MoCo2 (I41/amd)

MoCo2 was derived from TaCo2 (I41/amd) by replacing Ta by Mo.

We optimised the atoms and lattice with plane-wave PBEsol in VASP, keeping the symmetry. We then ran r2SCAN (VASP) on the result. For comparison we relaxed it with the machine-learned potential PET-OMat-S.

Computing times, on virtual CPUs of a shared Intel Xeon server
Method | k-points | One run
PBEsol (VASP) | 9×9×9 | 2.3 min on 6 CPUs
r2SCAN (VASP) | 9×9×9 | 5.3 min on 8 CPUs
PET-OMat-S | n/a | under 1 s on 1 CPU
One run is the wall time to compute the 12-atom cell from scratch, at fixed geometry with those k-points, plus any analysis of its bands, orbitals and charges, which differs between methods.

The properties listed below are for a state with no moment on Co. The density of states is a broadened average over interpolated bands, and can be 20% or more from the value at the Fermi level itself. A review of the runs doubts the formation energy and density of states from r2SCAN (VASP), as a missing or small moment may come from starting with too little spin, or none.

The crystal is tetragonal (I41/amd). Its primitive cell in fractional coordinates:
a, b, c = 3.581, 3.581, 11.149 Å; α, β, γ = 99.24°, 80.76°, 90°
Co 0.7496 0.2504 0.5007
Co 0.0004 0.4996 0.9993
Co 0.4996 0.0004 0.0007
Co 0.2504 0.7496 0.4993
Co 0.4186 0.5814 0.1627
Co 0.3314 0.1686 0.3373
Co 0.1686 0.3314 0.6627
Co 0.5814 0.4186 0.8373
Mo 0.9199 0.0801 0.1602
Mo 0.8301 0.6699 0.3398
Mo 0.6699 0.8301 0.6602
Mo 0.0801 0.9199 0.8398

Method | Formation energy (eV/atom) | Volume per atom (Å³) | Bulk modulus (GPa) | Density of states within 0.4 eV of E_F (states/eV per atom)
PBEsol | 0.018 | 11.60 | n/a | 1.22
PET-OMat-S | 0.046 | 12.05 | 223 | n/a
r2SCAN | n/a | n/a | n/a | 1.12

It has no band gap in PBEsol, and the states at the Fermi level are mainly Co d and Mo d. The force field EAM has no result, as it relaxes the crystal to another structure.

At 0 K, PET-OMat-S finds no imaginary vibration in a supercell of 48 atoms.